In2Al2Sb3As (P-4m2)

This crystal was derived from In2Ga2P3As (P-4m2; itself made from GaP by substitution) by replacing Ga by Al, then replacing P by Sb.

How was it computed?
Our DFT code relaxed the cell in r2SCAN, with our DFT code's soft PAW datasets, plane waves to 500 eV, Gaussian smearing of 0.1 eV. That geometry also served for the hybrid HSE06 (VASP). A copy was also relaxed with PBEsol (Quantum ESPRESSO).

Computing times, on virtual CPUs of a shared AMD EPYC server
Method | k-points | One run
r2SCAN (our DFT code) | 6×6×2 | not given
r2SCAN (GPAW) | 6×6×2 | 9.9 min on 8 CPUs
PBEsol (Quantum ESPRESSO) | 6×6×2 | not given
rSCAN (GPAW) | 6×6×2 | 6.3 min on 6 CPUs
mTASK (VASP) | 6×6×2 | not given
B3LYP (VASP) | 3×3×1 | not given
HSE06 (VASP) | 3×3×1 | not given
One run is the wall time to compute the 8-atom cell from scratch, at fixed geometry with those k-points, plus any analysis of its bands, orbitals and charges, which differs between methods.

Spin-orbit coupling is left out of the properties listed below, though the crystal holds Sb. The hardness isn't simulated, but is estimated as 0.151 times the shear modulus, by Teter's empirical rule. In tests on known covalent crystals, that was typically within 20% of the measured hardness, and at times 50% off. It leaves out the hardening of real samples by alloying, dopants and other defects.

Where are the atoms?
Tetragonal, P-4m2 (No. 115), with a = 4.422 Å, c = 12.507 Å
Sb 2e (0, 0, 0.2425), 1b (1/2, 1/2, 0)
Al 2g (1/2, 0, 0.1222)
As 1c (1/2, 1/2, 1/2)
In 2g (0, 1/2, 0.3804)

What is known of its stability?
At 0 K, PBEsol finds no imaginary vibration at the zone centre.

What does the calculation predict?
Band gap (eV): r2SCAN gives 0.72, HSE06 gives 1.01, PBEsol gives 0.30
Formation energy (eV/atom): r2SCAN gives −0.280, PBEsol gives −0.118
Volume per atom (Å³): r2SCAN gives 30.56, PBEsol gives 30.14
Bulk modulus (GPa): PBEsol gives 51
Vickers hardness estimate (GPa): PBEsol gives 3.9
Harmonic-mean electron mass (m_e): r2SCAN gives 0.062, PBEsol gives 0.029

In r2SCAN the gap is direct; the valence edge is mainly Sb p. mTASK in the program VASP disagrees on the band gap, giving 1.38 eV. The machine-learned potential SevenNet-l3i5 disagrees on the Vickers hardness estimate, giving 2.5 GPa.